Relaxed structures: La3Cu3Sb4

In La3Cu3Sb4, one La atom in 12 was replaced by Sr, Y or Ba. All runs used one cell of 40 atoms, in which the atoms and the lattice relaxed.

La3Cu3Sb4 (I-43d), relaxed in N12 (VASP):
{"group": "I-43d", "cell": {"a": 9.723}, "sites": [["Cu", "12a", 0, 0.25, 0.375], ["La", "12b", 0, 0.25, 0.875], ["Sb", "16c", 0.0808, 0.4192, 0.5808]]}

La3Cu3Sb4 (I-43d), relaxed in r2SCAN+SOC (our DFT code):
{"group": "I-43d", "cell": {"a": 9.887}, "sites": [["Cu", "12a", 0, 0.25, 0.375], ["La", "12b", 0, 0.25, 0.875], ["Sb", "16c", 0.0777, 0.4223, 0.5777]]}

La3Cu3Sb4 (I-43d), relaxed in HSE06 (our DFT code):
{"group": "I-43d", "cell": {"a": 9.874}, "sites": [["Cu", "12a", 0, 0.25, 0.375], ["La", "12b", 0, 0.25, 0.875], ["Sb", "16c", 0.0787, 0.4213, 0.5787]]}

La3Cu3Sb4 (I-43d), relaxed in LDA (CP2K):
{"group": "I-43d", "cell": {"a": 9.707}, "sites": [["Cu", "12a", 0, 0.25, 0.375], ["La", "12b", 0, 0.25, 0.875], ["Sb", "16c", 0.0797, 0.4203, 0.5797]]}

Sr substituting for La in La3Cu3Sb4 (I-43d), 1 in 12, relaxed in r2SCAN (our DFT code):
{"group": "P-4", "cell": {"a": 9.903, "c": 9.914}, "sites": [["Cu", "1b", 0, 0, 0.5], ["Cu", "1c", 0.5, 0.5, 0], ["Cu", "2g", 0, 0.5, 0.7508], ["Cu", "4h", 0.1238, 0.2521, 0.126], ["Cu", "4h", 0.2501, 0.6249, 0.3759], ["La", "1d", 0.5, 0.5, 0.5], ["La", "2g", 0, 0.5, 0.2498], ["La", "4h", 0.1249, 0.7503, 0.6269], ["La", "4h", 0.2493, 0.3739, 0.8759], ["Sb", "4h", 0.0764, 0.8241, 0.3019], ["Sb", "4h", 0.0766, 0.6731, 0.9513], ["Sb", "4h", 0.1744, 0.4243, 0.5498], ["Sb", "4h", 0.3266, 0.4245, 0.2015], ["Sr", "1a", 0, 0, 0]]}

Sr substituting for La in La3Cu3Sb4 (I-43d), 1 in 12, relaxed in PBEsol (our DFT code):
{"group": "P-4", "cell": {"a": 9.756, "c": 9.768}, "sites": [["Cu", "1b", 0, 0, 0.5], ["Cu", "1c", 0.5, 0.5, 0], ["Cu", "2g", 0, 0.5, 0.7506], ["Cu", "4h", 0.1242, 0.2521, 0.1259], ["Cu", "4h", 0.2501, 0.6246, 0.3759], ["La", "1d", 0.5, 0.5, 0.5], ["La", "2g", 0, 0.5, 0.2498], ["La", "4h", 0.1249, 0.7502, 0.6268], ["La", "4h", 0.2495, 0.3739, 0.8757], ["Sb", "4h", 0.0785, 0.8263, 0.2996], ["Sb", "4h", 0.0787, 0.6709, 0.9535], ["Sb", "4h", 0.172, 0.4218, 0.5474], ["Sb", "4h", 0.329, 0.4221, 0.2037], ["Sr", "1a", 0, 0, 0]]}

Sr substituting for La in La3Cu3Sb4 (I-43d), 1 in 12, relaxed in N12 (VASP):
{"group": "P-4", "cell": {"a": 9.733, "c": 9.746}, "sites": [["Cu", "1b", 0, 0, 0.5], ["Cu", "1c", 0.5, 0.5, 0], ["Cu", "2g", 0, 0.5, 0.7503], ["Cu", "4h", 0.1242, 0.251, 0.1253], ["Cu", "4h", 0.2501, 0.6245, 0.3757], ["La", "1d", 0.5, 0.5, 0.5], ["La", "2g", 0, 0.5, 0.2495], ["La", "4h", 0.1251, 0.7501, 0.6261], ["La", "4h", 0.2498, 0.3738, 0.8753], ["Sb", "4h", 0.0796, 0.6694, 0.9543], ["Sb", "4h", 0.0796, 0.8277, 0.2981], ["Sb", "4h", 0.1709, 0.4205, 0.5461], ["Sb", "4h", 0.3299, 0.4207, 0.2047], ["Sr", "1a", 0, 0, 0]]}

Sr substituting for La in La3Cu3Sb4 (I-43d), 1 in 12, relaxed in r2SCAN+SOC (our DFT code):
{"group": "P-4", "cell": {"a": 9.9, "c": 9.911}, "sites": [["Cu", "1b", 0, 0, 0.5], ["Cu", "1c", 0.5, 0.5, 0], ["Cu", "2g", 0, 0.5, 0.7507], ["Cu", "4h", 0.1238, 0.252, 0.1261], ["Cu", "4h", 0.25, 0.625, 0.3759], ["La", "1d", 0.5, 0.5, 0.5], ["La", "2g", 0, 0.5, 0.2496], ["La", "4h", 0.125, 0.7504, 0.6269], ["La", "4h", 0.2491, 0.3741, 0.8759], ["Sb", "4h", 0.0769, 0.8244, 0.3014], ["Sb", "4h", 0.0771, 0.6728, 0.9516], ["Sb", "4h", 0.1738, 0.424, 0.5492], ["Sb", "4h", 0.3272, 0.4241, 0.202], ["Sr", "1a", 0, 0, 0]]}

Sr substituting for La in La3Cu3Sb4 (I-43d), 1 in 12, relaxed in HSE06 (our DFT code):
{"group": "P-4", "cell": {"a": 9.888, "c": 9.9}, "sites": [["Cu", "1b", 0, 0, 0.5], ["Cu", "1c", 0.5, 0.5, 0], ["Cu", "2g", 0, 0.5, 0.7503], ["Cu", "4h", 0.1232, 0.251, 0.1254], ["Cu", "4h", 0.2501, 0.6248, 0.3761], ["La", "1d", 0.5, 0.5, 0.5], ["La", "2g", 0, 0.5, 0.2499], ["La", "4h", 0.1253, 0.7502, 0.6269], ["La", "4h", 0.2493, 0.374, 0.8756], ["Sb", "4h", 0.0778, 0.8251, 0.3009], ["Sb", "4h", 0.078, 0.6714, 0.9521], ["Sb", "4h", 0.1731, 0.4229, 0.5483], ["Sb", "4h", 0.3277, 0.4232, 0.2027], ["Sr", "1a", 0, 0, 0]]}

Y substituting for La in La3Cu3Sb4 (I-43d), 1 in 12, relaxed in r2SCAN (our DFT code):
{"group": "P-4", "cell": {"a": 9.855, "c": 9.881}, "sites": [["Cu", "1b", 0, 0, 0.5], ["Cu", "1c", 0.5, 0.5, 0], ["Cu", "2g", 0, 0.5, 0.7511], ["Cu", "4h", 0.1232, 0.2442, 0.1231], ["Cu", "4h", 0.2499, 0.6246, 0.3747], ["La", "1d", 0.5, 0.5, 0.5], ["La", "2g", 0, 0.5, 0.2487], ["La", "4h", 0.1244, 0.7502, 0.6247], ["La", "4h", 0.2499, 0.3743, 0.8749], ["Sb", "4h", 0.0758, 0.6761, 0.954], ["Sb", "4h", 0.0778, 0.8294, 0.2954], ["Sb", "4h", 0.1719, 0.422, 0.5471], ["Sb", "4h", 0.327, 0.4208, 0.2023], ["Y", "1a", 0, 0, 0]]}

Y substituting for La in La3Cu3Sb4 (I-43d), 1 in 12, relaxed in PBEsol (our DFT code):
{"group": "P-4", "cell": {"a": 9.713, "c": 9.734}, "sites": [["Cu", "1b", 0, 0, 0.5], ["Cu", "1c", 0.5, 0.5, 0], ["Cu", "2g", 0, 0.5, 0.7509], ["Cu", "4h", 0.1237, 0.245, 0.1234], ["Cu", "4h", 0.2499, 0.6248, 0.3746], ["La", "1d", 0.5, 0.5, 0.5], ["La", "2g", 0, 0.5, 0.2489], ["La", "4h", 0.1245, 0.7502, 0.6246], ["La", "4h", 0.2499, 0.3747, 0.8749], ["Sb", "4h", 0.0781, 0.6734, 0.9559], ["Sb", "4h", 0.0799, 0.8316, 0.2931], ["Sb", "4h", 0.1698, 0.42, 0.5449], ["Sb", "4h", 0.3291, 0.4189, 0.2044], ["Y", "1a", 0, 0, 0]]}

Y substituting for La in La3Cu3Sb4 (I-43d), 1 in 12, relaxed in N12 (VASP):
{"group": "P-4", "cell": {"a": 9.69, "c": 9.708}, "sites": [["Cu", "1b", 0, 0, 0.5], ["Cu", "1c", 0.5, 0.5, 0], ["Cu", "2g", 0, 0.5, 0.7506], ["Cu", "4h", 0.1237, 0.2451, 0.1234], ["Cu", "4h", 0.2498, 0.6249, 0.3745], ["La", "1d", 0.5, 0.5, 0.5], ["La", "2g", 0, 0.5, 0.2486], ["La", "4h", 0.1245, 0.7503, 0.6247], ["La", "4h", 0.2498, 0.3747, 0.8751], ["Sb", "4h", 0.0789, 0.6723, 0.9569], ["Sb", "4h", 0.0808, 0.8326, 0.2918], ["Sb", "4h", 0.1689, 0.4191, 0.5439], ["Sb", "4h", 0.33, 0.418, 0.2054], ["Y", "1a", 0, 0, 0]]}

Y substituting for La in La3Cu3Sb4 (I-43d), 1 in 12, relaxed in r2SCAN+SOC (our DFT code):
{"group": "P-4", "cell": {"a": 9.854, "c": 9.88}, "sites": [["Cu", "1b", 0, 0, 0.5], ["Cu", "1c", 0.5, 0.5, 0], ["Cu", "2g", 0, 0.5, 0.7511], ["Cu", "4h", 0.1232, 0.2442, 0.1231], ["Cu", "4h", 0.2499, 0.6246, 0.3747], ["La", "1d", 0.5, 0.5, 0.5], ["La", "2g", 0, 0.5, 0.2487], ["La", "4h", 0.1244, 0.7502, 0.6247], ["La", "4h", 0.2499, 0.3743, 0.8749], ["Sb", "4h", 0.0758, 0.6761, 0.954], ["Sb", "4h", 0.0778, 0.8294, 0.2955], ["Sb", "4h", 0.172, 0.4221, 0.5471], ["Sb", "4h", 0.327, 0.4208, 0.2022], ["Y", "1a", 0, 0, 0]]}

Y substituting for La in La3Cu3Sb4 (I-43d), 1 in 12, relaxed in HSE06 (our DFT code):
{"group": "P-4", "cell": {"a": 9.842, "c": 9.865}, "sites": [["Cu", "1b", 0, 0, 0.5], ["Cu", "1c", 0.5, 0.5, 0], ["Cu", "2g", 0, 0.5, 0.751], ["Cu", "4h", 0.1234, 0.2445, 0.1232], ["Cu", "4h", 0.2498, 0.6247, 0.3746], ["La", "1d", 0.5, 0.5, 0.5], ["La", "2g", 0, 0.5, 0.2486], ["La", "4h", 0.1246, 0.7502, 0.6247], ["La", "4h", 0.2499, 0.3743, 0.875], ["Sb", "4h", 0.0768, 0.6748, 0.9548], ["Sb", "4h", 0.0788, 0.8304, 0.2945], ["Sb", "4h", 0.1709, 0.4211, 0.5461], ["Sb", "4h", 0.3279, 0.42, 0.2033], ["Y", "1a", 0, 0, 0]]}

Y substituting for La in La3Cu3Sb4 (I-43d), 1 in 12, relaxed in LDA (CP2K):
{"group": "P-4", "cell": {"a": 9.675, "c": 9.696}, "sites": [["Cu", "1b", 0, 0, 0.5], ["Cu", "1c", 0.5, 0.5, 0], ["Cu", "2g", 0, 0.5, 0.7509], ["Cu", "4h", 0.1233, 0.2441, 0.123], ["Cu", "4h", 0.2499, 0.6248, 0.3745], ["La", "1d", 0.5, 0.5, 0.5], ["La", "2g", 0, 0.5, 0.2485], ["La", "4h", 0.1246, 0.7502, 0.6245], ["La", "4h", 0.25, 0.3748, 0.8749], ["Sb", "4h", 0.0778, 0.6739, 0.9556], ["Sb", "4h", 0.0798, 0.8316, 0.2931], ["Sb", "4h", 0.1699, 0.4201, 0.545], ["Sb", "4h", 0.3288, 0.4189, 0.2042], ["Y", "1a", 0, 0, 0]]}

Ba substituting for La in La3Cu3Sb4 (I-43d), 1 in 12, relaxed in r2SCAN (our DFT code):
{"group": "P-4", "cell": {"a": 9.937, "c": 9.925}, "sites": [["Ba", "1a", 0, 0, 0], ["Cu", "1b", 0, 0, 0.5], ["Cu", "1c", 0.5, 0.5, 0], ["Cu", "2g", 0, 0.5, 0.749], ["Cu", "4h", 0.1249, 0.2567, 0.1277], ["Cu", "4h", 0.2503, 0.6249, 0.3765], ["La", "1d", 0.5, 0.5, 0.5], ["La", "2g", 0, 0.5, 0.2508], ["La", "4h", 0.1257, 0.75, 0.6272], ["La", "4h", 0.2494, 0.374, 0.8759], ["Sb", "4h", 0.0766, 0.8226, 0.3037], ["Sb", "4h", 0.0783, 0.6687, 0.9499], ["Sb", "4h", 0.1749, 0.4245, 0.5498], ["Sb", "4h", 0.3273, 0.4256, 0.2017]]}

Ba substituting for La in La3Cu3Sb4 (I-43d), 1 in 12, relaxed in PBEsol (our DFT code):
{"group": "P-4", "cell": {"a": 9.785, "c": 9.779}, "sites": [["Ba", "1a", 0, 0, 0], ["Cu", "1b", 0, 0, 0.5], ["Cu", "1c", 0.5, 0.5, 0], ["Cu", "2g", 0, 0.5, 0.7491], ["Cu", "4h", 0.125, 0.2559, 0.1273], ["Cu", "4h", 0.2502, 0.6245, 0.3765], ["La", "1d", 0.5, 0.5, 0.5], ["La", "2g", 0, 0.5, 0.2504], ["La", "4h", 0.1254, 0.7499, 0.627], ["La", "4h", 0.2497, 0.3737, 0.8756], ["Sb", "4h", 0.0787, 0.8249, 0.3013], ["Sb", "4h", 0.0802, 0.6671, 0.9523], ["Sb", "4h", 0.1725, 0.4219, 0.5474], ["Sb", "4h", 0.3296, 0.4231, 0.2038]]}

Ba substituting for La in La3Cu3Sb4 (I-43d), 1 in 12, relaxed in N12 (VASP):
{"group": "P-4", "cell": {"a": 9.76, "c": 9.762}, "sites": [["Ba", "1a", 0, 0, 0], ["Cu", "1b", 0, 0, 0.5], ["Cu", "1c", 0.5, 0.5, 0], ["Cu", "2g", 0, 0.5, 0.7491], ["Cu", "4h", 0.125, 0.2547, 0.1266], ["Cu", "4h", 0.2502, 0.6243, 0.3763], ["La", "1d", 0.5, 0.5, 0.5], ["La", "2g", 0, 0.5, 0.2502], ["La", "4h", 0.1257, 0.7497, 0.6263], ["La", "4h", 0.2501, 0.3735, 0.8751], ["Sb", "4h", 0.0798, 0.8261, 0.3001], ["Sb", "4h", 0.0812, 0.6657, 0.9532], ["Sb", "4h", 0.1712, 0.4205, 0.5461], ["Sb", "4h", 0.3307, 0.4215, 0.2048]]}

Ba substituting for La in La3Cu3Sb4 (I-43d), 1 in 12, relaxed in r2SCAN+SOC (our DFT code):
{"group": "P-4", "cell": {"a": 9.933, "c": 9.921}, "sites": [["Ba", "1a", 0, 0, 0], ["Cu", "1b", 0, 0, 0.5], ["Cu", "1c", 0.5, 0.5, 0], ["Cu", "2g", 0, 0.5, 0.749], ["Cu", "4h", 0.1248, 0.2567, 0.1278], ["Cu", "4h", 0.2503, 0.625, 0.3765], ["La", "1d", 0.5, 0.5, 0.5], ["La", "2g", 0, 0.5, 0.2511], ["La", "4h", 0.126, 0.75, 0.6272], ["La", "4h", 0.2495, 0.3739, 0.8759], ["Sb", "4h", 0.0771, 0.8231, 0.3033], ["Sb", "4h", 0.0786, 0.6684, 0.9502], ["Sb", "4h", 0.1742, 0.424, 0.5493], ["Sb", "4h", 0.3277, 0.4252, 0.202]]}

Ba substituting for La in La3Cu3Sb4 (I-43d), 1 in 12, relaxed in HSE06 (our DFT code):
{"group": "P-4", "cell": {"a": 9.919, "c": 9.911}, "sites": [["Ba", "1a", 0, 0, 0], ["Cu", "1b", 0, 0, 0.5], ["Cu", "1c", 0.5, 0.5, 0], ["Cu", "2g", 0, 0.5, 0.7489], ["Cu", "4h", 0.1242, 0.2552, 0.1269], ["Cu", "4h", 0.2504, 0.6248, 0.3765], ["La", "1d", 0.5, 0.5, 0.5], ["La", "2g", 0, 0.5, 0.2509], ["La", "4h", 0.1261, 0.7499, 0.6271], ["La", "4h", 0.2496, 0.3744, 0.8756], ["Sb", "4h", 0.0779, 0.8237, 0.3026], ["Sb", "4h", 0.0796, 0.6676, 0.951], ["Sb", "4h", 0.1735, 0.4231, 0.5483], ["Sb", "4h", 0.3283, 0.4242, 0.2029]]}
